Relaxed structures: BaLa2MgS5

A uniaxial stress strained BaLa2MgS5 along [110]. Positive strain is tensile. The atoms and the rest of the lattice relaxed, so that the only stress is the imposed one.

BaLa2MgS5 (I4/mcm), -2% uniaxial strain along [110], relaxed in r2SCAN (VASP):
{"group": "Fmmm", "cell": {"a": 11.116, "b": 11.398, "c": 14.036}, "sites": [["Ba", "8f", 0.25, 0.25, 0.25], ["La", "8g", 0.1622, 0, 0], ["La", "8h", 0, 0.1629, 0.5], ["Mg", "8i", 0, 0, 0.2489], ["S", "8e", 0.25, 0.25, 0], ["S", "16m", 0, 0.1523, 0.1347], ["S", "16n", 0.1535, 0, 0.3653]]}

BaLa2MgS5 (I4/mcm), -2% uniaxial strain along [110], relaxed in PBEsol (VASP):
{"group": "Fmmm", "cell": {"a": 10.94, "b": 11.218, "c": 13.918}, "sites": [["Ba", "8f", 0.25, 0.25, 0.25], ["La", "8g", 0.1599, 0, 0], ["La", "8h", 0, 0.1606, 0.5], ["Mg", "8i", 0, 0, 0.2486], ["S", "8e", 0.25, 0.25, 0], ["S", "16m", 0, 0.1544, 0.134], ["S", "16n", 0.1553, 0, 0.3658]]}

BaLa2MgS5 (I4/mcm), -1% uniaxial strain along [110], relaxed in r2SCAN (VASP):
{"group": "Fmmm", "cell": {"a": 11.23, "b": 11.37, "c": 13.999}, "sites": [["Ba", "8f", 0.25, 0.25, 0.25], ["La", "8g", 0.1625, 0, 0], ["La", "8h", 0, 0.1629, 0.5], ["Mg", "8i", 0, 0, 0.2495], ["S", "8e", 0.25, 0.25, 0], ["S", "16m", 0, 0.1523, 0.1345], ["S", "16n", 0.1528, 0, 0.3655]]}

BaLa2MgS5 (I4/mcm), -1% uniaxial strain along [110], relaxed in PBEsol (VASP):
{"group": "Fmmm", "cell": {"a": 11.051, "b": 11.19, "c": 13.881}, "sites": [["Ba", "8f", 0.25, 0.25, 0.25], ["La", "8g", 0.1602, 0, 0], ["La", "8h", 0, 0.1606, 0.5], ["Mg", "8i", 0, 0, 0.2493], ["S", "8e", 0.25, 0.25, 0], ["S", "16m", 0, 0.1542, 0.1339], ["S", "16n", 0.1547, 0, 0.366]]}

BaLa2MgS5 (I4/mcm), +1% uniaxial strain along [110], relaxed in r2SCAN (VASP):
{"group": "Fmmm", "cell": {"a": 11.317, "b": 11.456, "c": 13.929}, "sites": [["Ba", "8f", 0.25, 0.25, 0.25], ["La", "8g", 0.1628, 0, 0.5], ["La", "8h", 0, 0.1632, 0], ["Mg", "8i", 0, 0, 0.2505], ["S", "8e", 0.25, 0.25, 0], ["S", "16m", 0, 0.1516, 0.3657], ["S", "16n", 0.1522, 0, 0.1342]]}

BaLa2MgS5 (I4/mcm), +1% uniaxial strain along [110], relaxed in PBEsol (VASP):
{"group": "Fmmm", "cell": {"a": 11.137, "b": 11.275, "c": 13.809}, "sites": [["Ba", "8f", 0.25, 0.25, 0.25], ["La", "8g", 0.1605, 0, 0.5], ["La", "8h", 0, 0.1609, 0], ["Mg", "8i", 0, 0, 0.2506], ["S", "8e", 0.25, 0.25, 0], ["S", "16m", 0, 0.1536, 0.3664], ["S", "16n", 0.154, 0, 0.1336]]}

BaLa2MgS5 (I4/mcm), +2% uniaxial strain along [110], relaxed in r2SCAN (VASP):
{"group": "Fmmm", "cell": {"a": 11.291, "b": 11.57, "c": 13.894}, "sites": [["Ba", "8f", 0.25, 0.25, 0.25], ["La", "8g", 0.1627, 0, 0.5], ["La", "8h", 0, 0.1635, 0], ["Mg", "8i", 0, 0, 0.251], ["S", "8e", 0.25, 0.25, 0], ["S", "16m", 0, 0.1511, 0.3658], ["S", "16n", 0.1522, 0, 0.134]]}

BaLa2MgS5 (I4/mcm), +2% uniaxial strain along [110], relaxed in PBEsol (VASP):
{"group": "Fmmm", "cell": {"a": 11.111, "b": 11.386, "c": 13.775}, "sites": [["Ba", "8f", 0.25, 0.25, 0.25], ["La", "8g", 0.1604, 0, 0.5], ["La", "8h", 0, 0.1613, 0], ["Mg", "8i", 0, 0, 0.2513], ["S", "8e", 0.25, 0.25, 0], ["S", "16m", 0, 0.153, 0.3665], ["S", "16n", 0.1539, 0, 0.1335]]}

BaLa2MgS5 (I4/mcm), +2% uniaxial strain along [110], other dimensions held, relaxed in r2SCAN (VASP):
{"group": "Fmmm", "cell": {"a": 11.343, "b": 11.57, "c": 13.964}, "sites": [["Ba", "8f", 0.25, 0.25, 0.25], ["La", "8g", 0.1633, 0, 0.5], ["La", "8h", 0, 0.164, 0], ["Mg", "8i", 0, 0, 0.2508], ["S", "8e", 0.25, 0.25, 0], ["S", "16m", 0, 0.1508, 0.366], ["S", "16n", 0.1517, 0, 0.1338]]}

BaLa2MgS5 (I4/mcm), +2% uniaxial strain along [110], other dimensions held, relaxed in PBEsol (VASP):
{"group": "Fmmm", "cell": {"a": 11.163, "b": 11.386, "c": 13.844}, "sites": [["Ba", "8f", 0.25, 0.25, 0.25], ["La", "8g", 0.1611, 0, 0.5], ["La", "8h", 0, 0.1617, 0], ["Mg", "8i", 0, 0, 0.251], ["S", "8e", 0.25, 0.25, 0], ["S", "16m", 0, 0.1527, 0.3668], ["S", "16n", 0.1534, 0, 0.1332]]}
